Relaxed structures from a DFT study of Si on Hf's site in HfO2 (P21/c)

They can include metastable forms and reference structures, such as a clean host or a free molecule. Learned potentials proposed many of the starting structures, and made any amorphous part.

A periodic cell (Hf23O48Si, charge +1, net moment 1 μB), relaxed in DD-RSH-CAM:
72
Lattice="5.9776 -5.1817 -5.2301 5.9776 5.1817 -5.2301 3.3847 0 10.4407" pbc="T T T"
O 8.453 0.834 -7.024
Hf 10.236 -0.212 -6.763
Hf 7.339 -2.755 -6.344
Hf 7.387 2.31 -6.336
O 8.993 -1.712 -5.941
O 10.85 1.254 -5.296
O 6.186 -1.217 -5.08
O 11.305 -1.272 -5.042
O 6.315 4.668 -4.705
O 7.963 -3.585 -4.442
O 8.051 1.748 -4.407
Hf 9.774 -2.367 -4.1
Hf 9.79 2.769 -4.137
Hf 4.613 -2.356 -4.037
Hf 4.649 2.845 -4.02
Hf 6.87 0.224 -3.679
Hf 11.979 0.209 -3.698
O 8.574 -0.904 -3.382
O 5.298 1.27 -2.717
O 10.428 1.323 -2.718
O 5.142 -3.761 -2.626
O 5.784 -1.302 -2.469
O 10.908 -1.336 -2.459
O 5.653 3.709 -2.366
O 7.515 -4.399 -2.097
O 12.75 0.931 -1.864
O 2.517 0.92 -1.809
O 7.628 0.884 -1.812
Hf 14.423 -0.177 -1.554
Hf 4.215 -0.204 -1.489
Hf 9.315 -0.226 -1.513
Hf 6.388 -2.832 -1.139
Hf 6.433 2.35 -1.053
O 8.142 -1.761 -0.823
O 3.053 -1.724 -0.767
O 8.131 3.496 -0.773
O 4.864 1.248 -0.076
O 9.978 1.252 -0.117
O 5.367 -1.287 0.141
O 10.44 -1.273 0.13
O 7.246 -3.598 0.659
O 7.19 1.685 0.823
O 12.272 1.706 0.81
Hf 8.857 -2.389 1.062
Hf 8.881 2.788 1.117
Si 1.43 0.247 1.537
Hf 11.094 0.2 1.521
Hf 5.998 0.208 1.552
O 2.65 -0.809 1.767
O 7.677 -0.933 1.863
O 12.763 -0.915 1.876
O 7.704 4.27 1.87
O 9.567 -3.844 2.465
O 4.433 1.332 2.521
O 9.554 1.316 2.491
O 9.999 -1.329 2.742
O 4.859 -1.328 2.782
O 10.012 3.846 2.848
O 6.763 0.905 3.42
Hf 3.365 -0.218 3.749
Hf 8.454 -0.209 3.729
Hf 5.574 -2.806 4.179
Hf 5.619 2.395 4.176
O 7.256 -1.68 4.486
O 7.412 3.507 4.532
O 8.944 -3.736 4.951
O 4.052 1.255 5.091
O 9.162 1.376 5.122
O 4.453 -1.256 5.4
O 6.345 1.734 6.057
Hf 5.152 0.232 6.775
O 6.813 -0.888 7.108
